Magnetic moments of Ni3FeGaGe3 (Pmc21)

The starting structure is that of Ni4GaGe3 (Pmc21), with the Ni on one of its sites replaced by Fe.

VASP relaxed the atoms and the lattice in PBE, with PBE PAW potentials (Fe_pv, Ni_pv, Ga_d, Ge_d), a 520 eV cutoff, Gaussian smearing of 0.1 eV and 7×2×6 k-points along the computed cell's own vectors. The spins are collinear and spin–orbit coupling is left out, so no moment has an orbital part. An atom's moment is the part within a sphere round it, so the atoms' moments needn't add up to the cell's. In a test, such moments on V to Ni lay typically 0.2 to 0.4 μB from measured ordered moments. In a test, a search of spin orders like the one below ended with antiparallel spins for three in four known antiferromagnets, and with parallel ones for seven in eight ferromagnets.

Computing times, on virtual CPUs of a shared server
Method | k-points | Work | Runs | Total CPU time
PBE (VASP) | 7×2×6 | 1 cell of 16 atoms, relaxed | 4 | 3.6 h
A total includes any relaxation, mostly from another method's geometry, and further runs for band edges, spin states, other properties or references, whose cells and meshes can differ.

The PBE formation energy is against the pure elements, each relaxed by the same method, and has no fitted corrections. In a test on known compounds, such values lay typically 0.05 eV per atom from measured enthalpies, and over 0.18 in one case of ten. It doesn't show whether the crystal is stable against other compounds.

The crystal is orthorhombic (Pmc21). Its 16-atom cell in POSCAR format:
Ni3FeGaGe3
1.0
3.832 0 0
0 11.6085 0
0 0 4.9231
Fe Ni Ga Ge
2 6 2 6
Direct
0 0.4977 0.6199
0 0.5023 0.1199
0.5 0.2003 0.1392
0.5 0.7997 0.6392
0 0.3019 0.863
0 0.6981 0.363
0.5 0.004 0.3815
0.5 0.996 0.8815
0.5 0.186 0.6418
0.5 0.814 0.1418
0 0.315 0.3575
0 0.685 0.8575
0.5 0.4295 0.8808
0.5 0.5705 0.3808
0 0.0706 0.1163
0 0.9294 0.6163

Spin moments in μB, in the same order of atoms:
PBE: 1.20 1.20 −0.02 −0.02 −0.03 −0.03 0.00 0.00 0.00 0.00 −0.03 −0.03 −0.04 −0.04 0.00 0.00

Property | Method and value
Net spin moment of the 16-atom cell | PBE gives 2.06 μB
Formation energy | PBE gives −0.259 eV/atom
Volume | PBE gives 13.69 Å³ per atom

In PBE the state given has parallel spins, and no gap or one of under 0.1 eV. Its spins started with sizes of 3 μB on Fe and 1.5 μB on Ni. The crystal was first relaxed from a start with parallel spins, and one other pattern of signs was then tried at that geometry. The first state is the one given. The other had no atom with a moment of 0.1 μB or more, with a net moment of 0.00 μB for this cell, and lay 138 meV per atom of Fe above it. An order that wasn't tried may lie lower. The relaxation kept the symmetry of the atoms and their starting spins. Any distortions of under 0.02 Å were then averaged out.